Computed properties of La2PdPtIn2N2 (P21/m)

La2PdPtIn2N2 was derived from LaPtGaN (P4/nmm) by making a 2 + 2 superlattice of Pt and Pd (100) planes (on the ordered crystal's own axes), then replacing Ga by In.

Method
Structure relaxed by r2SCAN in the program VASP. Relaxed separately: PBEsol (VASP) and the machine-learned potential PET-OMat-S.

Computing times, on virtual CPUs of a shared Intel Xeon server
Method | k-points | One run
r2SCAN (VASP) | 8×4×3 | 5.5 min on 16 CPUs
PBEsol (VASP) | 8×4×3 | 4.8 min on 16 CPUs
SCAN+rVV10 (VASP) | 8×4×3 | 8.7 min on 8 CPUs
PET-OMat-S | n/a | under 1 s on 1 CPU
One run is the wall time to compute the 16-atom cell from scratch, at fixed geometry with those k-points, plus any analysis of its bands, orbitals and charges, which differs between methods.

The density of states is a broadened average over interpolated bands, and can be 20% or more from the value at the Fermi level itself. The k-mesh alone can make changes of about 3% in the density of states, so its trend here is hardly resolved.

Structure
The crystal is monoclinic, P21/m (No. 11), with a = 7.872 Å, b = 3.938 Å, c = 10.178 Å, β = 90.1°. Its sites are N 2e (0.627, 1/4, 0.6036), 2e (0.124, 1/4, 0.6039); In 2e (0.378, 3/4, 0.1759), 2e (0.129, 1/4, 0.8245); La 2e (0.625, 1/4, 0.3778), 2e (0.125, 1/4, 0.3767); Pd 2e (0.376, 1/4, 0.0018); Pt 2e (0.125, 3/4, 0.0019).

Properties
Formation energy (eV/atom): r2SCAN gives −0.912, PBEsol gives −0.799, PET-OMat-S gives −0.769
Volume per atom (Å³): r2SCAN gives 19.72, PBEsol gives 19.12, PET-OMat-S gives 20.05
Bulk modulus (GPa): PET-OMat-S gives 76
Density of states within 0.4 eV of E_F (states/eV per atom): r2SCAN gives 0.32, PBEsol gives 0.35

It has no band gap in r2SCAN.

Stability
At 0 K, PET-OMat-S finds no imaginary vibration in a supercell of 32 atoms.